Relaxed structures: Pb3SSe2

One point defect at a time was put into Pb3SSe2: Pb vacancy (site 1 of 4); Pb vacancy (site 3 of 4); Pb interstitial. The perfect cell has 24 atoms. Its lattice was held, and the atoms relaxed.

Pb3SSe2 (P-1), relaxed in LDA (CP2K):
{"group": "P-1", "cell": {"a": 4.199, "b": 7.272, "c": 11.116, "alpha": 70.93, "beta": 79.12, "gamma": 89.97}, "sites": [["Pb", "1a", 0, 0, 0], ["Pb", "1e", 0.5, 0.5, 0], ["Pb", "2i", 0.1624, 0.8381, 0.6749], ["Pb", "2i", 0.3333, 0.6755, 0.3332], ["S", "2i", 0.4192, 0.0851, 0.1618], ["Se", "2i", 0.0838, 0.4164, 0.8323], ["Se", "2i", 0.2531, 0.2514, 0.494]]}

A neutral Pb vacancy (site 1 of 4) in Pb3SSe2 (P-1), 24-atom cell, relaxed in r2SCAN (our DFT code):
23
Lattice="2.4893 4.3207 -7.0515 2.4918 -4.3251 -7.0533 -11.2212 2.1646 -0.0042" pbc="T T T"
Pb 0.991 0.016 -12.991
Se -1.284 2.111 -12.341
Se -5.435 2.178 -11.174
Se 1.681 0.008 -9.982
Pb -0.41 -2.184 -9.32
Pb -0.415 2.17 -9.267
Se -2.488 -0.079 -8.873
Pb -4.695 2.148 -8.272
S -6.579 0.122 -7.686
S -6.569 4.166 -7.707
Pb 2.491 -0.002 -7.052
S 0.329 -2.006 -6.401
S 0.339 2.038 -6.423
Pb -1.545 0.012 -5.836
Se -3.752 2.239 -5.236
Pb -5.825 -0.01 -4.842
Pb -5.83 4.345 -4.789
Se -7.921 2.152 -4.126
Pb 1.246 -2.163 -3.527
Pb 1.245 2.16 -3.526
Se -0.805 -0.018 -2.935
Se -4.956 0.05 -1.767
Pb -7.231 2.144 -1.118

A neutral Pb vacancy (site 1 of 4) in Pb3SSe2 (P-1), 24-atom cell, relaxed in PBEsol (our DFT code):
23
Lattice="2.464 4.2754 -6.9716 2.4618 -4.2641 -6.9655 -11.082 2.1319 -0.0014" pbc="T T T"
Pb 0.984 0.024 -12.834
Se -1.231 2.1 -12.186
Se -5.358 2.159 -11.048
Se 1.651 0.016 -9.867
Pb -0.385 -2.156 -9.19
Pb -0.413 2.147 -9.167
Se -2.47 -0.068 -8.76
Pb -4.616 2.121 -8.165
S -6.516 0.117 -7.593
S -6.501 4.13 -7.614
Pb 2.463 0.006 -6.969
S 0.344 -1.987 -6.325
S 0.36 2.027 -6.346
Pb -1.54 0.022 -5.774
Se -3.686 2.211 -5.178
Pb -5.743 -0.004 -4.771
Pb -5.771 4.299 -4.748
Se -7.808 2.127 -4.072
Pb 1.231 -2.132 -3.483
Pb 1.232 2.138 -3.486
Se -0.798 -0.016 -2.89
Se -4.925 0.043 -1.753
Pb -7.14 2.119 -1.105

A neutral Pb vacancy (site 1 of 4) in Pb3SSe2 (P-1), 24-atom cell, relaxed in LDA (CP2K):
23
Lattice="2.4224 4.1971 -6.855 2.4217 -4.2011 -6.8577 -10.9163 2.0986 -0.0054" pbc="T T T"
Pb 0.951 0.01 -12.625
Se -1.218 2.061 -11.994
Se -5.285 2.112 -10.882
Se 1.621 0.004 -9.708
Pb -0.398 -2.127 -9.062
Pb -0.42 2.099 -9.029
Se -2.441 -0.069 -8.614
Pb -4.574 2.077 -8.047
S -6.433 0.1 -7.472
S -6.414 4.061 -7.49
Pb 2.422 -0.002 -6.856
S 0.342 -1.966 -6.228
S 0.361 1.995 -6.246
Pb -1.498 0.018 -5.671
Se -3.632 2.164 -5.104
Pb -5.653 -0.004 -4.689
Pb -5.674 4.221 -4.656
Se -7.693 2.09 -4.01
Pb 1.211 -2.101 -3.429
Pb 1.211 2.099 -3.427
Se -0.787 -0.018 -2.836
Se -4.855 0.034 -1.724
Pb -7.023 2.085 -1.093

A neutral Pb vacancy (site 3 of 4) in Pb3SSe2 (P-1), 24-atom cell, relaxed in r2SCAN (our DFT code):
23
Lattice="2.4893 4.3207 -7.0515 2.4918 -4.3251 -7.0533 -11.2212 2.1646 -0.0042" pbc="T T T"
Pb 4.917 0.026 -14.063
Pb 0.861 0.06 -12.958
Se -5.405 2.169 -11.119
Se 1.618 -0.044 -9.974
Pb -0.478 2.14 -9.421
Pb -0.444 -2.147 -9.346
Se -2.544 4.312 -8.801
Se -2.541 -0.059 -8.743
Pb -4.676 -2.115 -8.209
Pb -4.707 2.191 -8.183
S -6.717 4.207 -7.82
S -6.602 0.022 -7.606
Pb -8.682 2.287 -7.059
S 0.429 -2.311 -6.573
S 0.587 2.208 -6.418
Pb -1.72 0.02 -5.907
Se -3.633 -2.121 -5.265
Se -3.703 2.092 -5.305
Pb -5.824 0.041 -4.78
Se -7.889 2.132 -4.087
Pb -9.922 4.337 -3.604
Pb -9.887 -0.001 -3.505
Se -0.85 -0.007 -2.846

A neutral Pb vacancy (site 3 of 4) in Pb3SSe2 (P-1), 24-atom cell, relaxed in PBEsol (our DFT code):
23
Lattice="2.464 4.2754 -6.9716 2.4618 -4.2641 -6.9655 -11.082 2.1319 -0.0014" pbc="T T T"
Pb 4.912 -0.007 -13.903
Pb 0.873 0.028 -12.796
Se -5.307 2.161 -11.007
Se 1.616 -0.008 -9.865
Pb -0.459 2.112 -9.269
Pb -0.441 -2.102 -9.238
Se -2.522 -0.007 -8.657
Se -2.522 4.28 -8.71
Pb -4.636 -2.137 -8.078
Pb -4.635 2.161 -8.074
S -6.636 4.228 -7.709
S -6.574 0.023 -7.532
Pb -8.603 2.185 -6.951
S 0.463 -2.205 -6.468
S 0.52 2.173 -6.361
Pb -1.666 -0.001 -5.841
Se -3.618 -2.108 -5.209
Se -3.627 2.101 -5.238
Pb -5.737 0.015 -4.709
Se -7.777 2.122 -4.049
Pb -9.772 0.007 -3.486
Pb -9.8 4.272 -3.52
Se -0.825 0.023 -2.845

A neutral Pb vacancy (site 3 of 4) in Pb3SSe2 (P-1), 24-atom cell, relaxed in LDA (CP2K):
23
Lattice="2.4224 4.1971 -6.855 2.4217 -4.2011 -6.8577 -10.9163 2.0986 -0.0054" pbc="T T T"
Pb 0.844 0.011 -12.587
Se -5.22 2.106 -10.838
Se 1.597 -0.01 -9.707
Pb -0.425 -2.078 -9.093
Pb -0.452 2.074 -9.117
Se -2.478 4.205 -8.566
Se -2.48 -0.01 -8.537
Pb -4.567 -2.11 -7.957
Pb -4.571 2.117 -7.949
S -6.526 4.152 -7.579
S -6.475 0.018 -7.415
Pb -8.495 2.13 -6.839
Pb 2.389 4.182 -6.826
S 0.46 -2.171 -6.361
S 0.503 2.126 -6.255
Pb -1.68 -0.009 -5.755
Se -3.583 -2.089 -5.127
Se -3.586 2.072 -5.149
Pb -5.668 0.007 -4.634
Se -7.652 2.092 -3.99
Pb -9.674 4.198 -3.462
Pb -9.599 0.003 -3.428
Se -0.803 0.02 -2.812

A neutral Pb interstitial in Pb3SSe2 (P-1), 24-atom cell, relaxed in r2SCAN (our DFT code):
25
Lattice="2.4893 4.3207 -7.0515 2.4918 -4.3251 -7.0533 -11.2212 2.1646 -0.0042" pbc="T T T"
Pb 0.847 0.057 -12.827
Pb -3.344 0.117 -11.766
Se -5.412 2.348 -11.106
Pb -7.464 0.091 -10.553
Se 1.706 -0.017 -9.934
Pb -0.571 2.216 -9.473
Pb -0.41 -2.042 -9.325
Se -2.391 0.141 -8.737
Pb -4.479 -2.105 -8.232
Pb -4.51 2.296 -8.162
Pb 2.258 2.252 -7.791
S -6.185 0.003 -7.6
S -6.196 4.465 -7.503
Pb -8.523 -1.39 -6.849
Pb -8.653 1.563 -6.838
S 0.095 -1.974 -6.214
S 0.163 2.241 -6.058
Pb -1.703 0.154 -5.77
Se -3.779 -2.098 -5.199
Se -3.8 2.337 -5.139
Pb -5.71 0.101 -4.656
Se -7.899 2.204 -4.094
Pb 1.238 -2.042 -3.651
Se -0.793 0.227 -2.844
Se -4.86 0.031 -1.719

A neutral Pb interstitial in Pb3SSe2 (P-1), 24-atom cell, relaxed in PBEsol (our DFT code):
25
Lattice="2.464 4.2754 -6.9716 2.4618 -4.2641 -6.9655 -11.082 2.1319 -0.0014" pbc="T T T"
Pb 0.821 0.06 -12.674
Pb -3.283 0.122 -11.601
Se -5.332 2.278 -10.955
Pb -7.355 0.099 -10.397
Se 1.69 0.02 -9.812
Pb -0.551 2.213 -9.341
Pb -0.395 -2.011 -9.193
Se -2.369 0.13 -8.637
Pb -4.42 -2.055 -8.108
Pb -4.434 2.268 -8.047
Pb 2.244 2.236 -7.736
S -6.158 0.067 -7.538
S -6.118 4.411 -7.413
Pb -8.477 -1.385 -6.727
Pb -8.5 1.573 -6.74
S 0.096 -2.013 -6.199
S 0.174 2.222 -6.001
Pb -1.674 0.147 -5.703
Se -3.72 -2.052 -5.145
Se -3.748 2.266 -5.09
Pb -5.662 0.097 -4.601
Se -7.779 2.214 -4.016
Pb 1.245 -2.016 -3.626
Se -0.785 0.2 -2.819
Se -4.819 0.072 -1.705

A neutral Pb interstitial in Pb3SSe2 (P-1), 24-atom cell, relaxed in LDA (CP2K):
25
Lattice="2.4224 4.1971 -6.855 2.4217 -4.2011 -6.8577 -10.9163 2.0986 -0.0054" pbc="T T T"
Pb 0.812 0.049 -12.479
Pb -3.244 0.116 -11.418
Se -5.268 2.257 -10.794
Pb -7.238 0.083 -10.232
Se 1.656 -0.016 -9.668
Pb -0.531 2.157 -9.2
Pb -0.405 -1.981 -9.055
Se -2.335 0.137 -8.49
Pb -4.348 -2.043 -8.01
Pb -4.38 2.233 -7.929
Pb 2.192 2.186 -7.572
S -6.027 0.015 -7.405
S -6.026 4.343 -7.283
Pb -8.331 -1.363 -6.663
Pb -8.409 1.525 -6.665
S 0.081 -1.943 -6.072
S 0.163 2.173 -5.871
Pb -1.666 0.141 -5.612
Se -3.666 -2.032 -5.07
Se -3.7 2.251 -5.006
Pb -5.563 0.087 -4.536
Se -7.674 2.157 -3.98
Pb 1.202 -1.981 -3.538
Se -0.786 0.221 -2.777
Se -4.731 0.038 -1.675
